Monoclinic Ca2Al3SnGe4 from first principles

This crystal was derived from YAl2Ge2 (P-3m1) by replacing Y by Ca, then replacing 25% of the Al by Sn in an ordered pattern.

Structure relaxed by r2SCAN in a DFT program. Relaxed separately: the hybrid HSE06 and PBEsol.

Computing times, on virtual CPUs of a shared AMD EPYC server
Method | k-points | One run
r2SCAN | 10×10×10 | 4.1 min on 2 CPUs
PBEsol | 10×10×10 | 4.1 min on 2 CPUs
HSE06 | 10×10×10 | 2.2 min on 16 CPUs
One run is the wall time to compute the 10-atom cell from scratch, at fixed geometry with those k-points, plus any analysis of its bands, orbitals and charges, which differs between methods.

HSE06 tends to make a metal's bands too wide and its moments too large, so a GGA is often nearer to measurement. The density of states is a broadened average over interpolated bands, and can be 20% or more from the value at the Fermi level itself. The k-mesh alone changes the proportions of a cell here by 3.4%, so axial ratios and single lattice constants are uncertain by about that much.

{"space_group": "Cm (No. 8)", "abc_angstrom": [15.959, 4.278, 7.516], "angles": [90, 117.94, 90], "sites": [["Sn", "2a", 0.675, 0, 0.3378], ["Al", "2a", 0.1932, 0, 0.8612], ["Al", "2a", 0.8201, 0, 0.1471], ["Al", "2a", 0.3171, 0, 0.6602], ["Ge", "2a", 0.8669, 0, 0.5354], ["Ge", "2a", 0.3753, 0, 0.0407], ["Ge", "2a", 0.6327, 0, 0.9422], ["Ge", "2a", 0.1268, 0, 0.485], ["Ca", "2a", 0.0008, 0, 0.9952], ["Ca", "2a", 0.4921, 0, 0.4953]]}

At 0 K, r2SCAN finds no imaginary vibration at the zone centre.

Property | r2SCAN | HSE06 | PBEsol
Formation energy (eV/atom) | −0.365 | −0.324 | −0.337
Volume per atom (Å³) | 22.67 | 22.79 | 22.20
Density of states within 0.4 eV of E_F (states/eV per atom) | 0.20 | 0.19 | 0.22

It has no band gap in r2SCAN. It has none in HSE06 either.